InGaAl3As5 (R3m)

The starting structure is that of AlAs (F-43m), with 1/5 of the Al replaced by Ga and 1/5 of the Al replaced by In in one ordered arrangement.

Structure relaxed by PBE in a DFT program. Also run on that structure: the hybrid HSEsol and r2SCAN. Relaxed separately: the machine-learned potential PET-MAD-S 1.6.

Computing times, on virtual CPUs of a shared Intel Xeon (Granite Rapids) server
Method | k-points | One run
PBE | 8×8×8 | 3.9 min on 1 CPU
r2SCAN | 8×8×8 | 4.5 min on 1 CPU
HSEsol | 4×4×4 | 6.2 min on 2 CPUs
PET-MAD-S 1.6 | n/a | under 1 s on 1 CPU
One run is the wall time to compute the 10-atom cell from scratch, at fixed geometry with those k-points, plus any analysis of its bands, orbitals and charges, which differs between methods.

The crystal is trigonal, R3m (No. 160, hexagonal axes), with a = 4.116 Å, c = 50.484 Å. Its sites are Al 3a (0, 0, 0.0023), 3a (0, 0, 0.7991), 3a (0, 0, 0.4007); Ga 3a (0, 0, 0.1976); As 3a (0, 0, 0.6534), 3a (0, 0, 0.2466), 3a (0, 0, 0.8482), 3a (0, 0, 0.4500), 3a (0, 0, 0.0516); In 3a (0, 0, 0.6005). Al has 4 As at 2.48 to 2.51 Å; In has 4 As at 2.59 to 2.67 Å; Ga has 4 As at 2.47 to 2.51 Å.

Band gap (eV): PBE gives 0.33, HSEsol gives 1.04, r2SCAN gives 0.77
Formation energy (eV/atom): PBE gives −0.393, PET-MAD-S 1.6 gives −0.516
Volume per atom (Å³): PBE gives 24.69, PET-MAD-S 1.6 gives 23.96
Bulk modulus (GPa): PET-MAD-S 1.6 gives 64
Harmonic-mean electron mass (m_e): PBE gives 0.047, r2SCAN gives 0.080
Harmonic-mean hole mass (m_e): PBE gives 0.14, r2SCAN gives 0.21

In PBE the gap is direct; the valence edge is mainly As p; the conduction edge is mainly As s and Ga s.

At 0 K, PET-MAD-S 1.6 finds no imaginary vibration in a supercell of 40 atoms.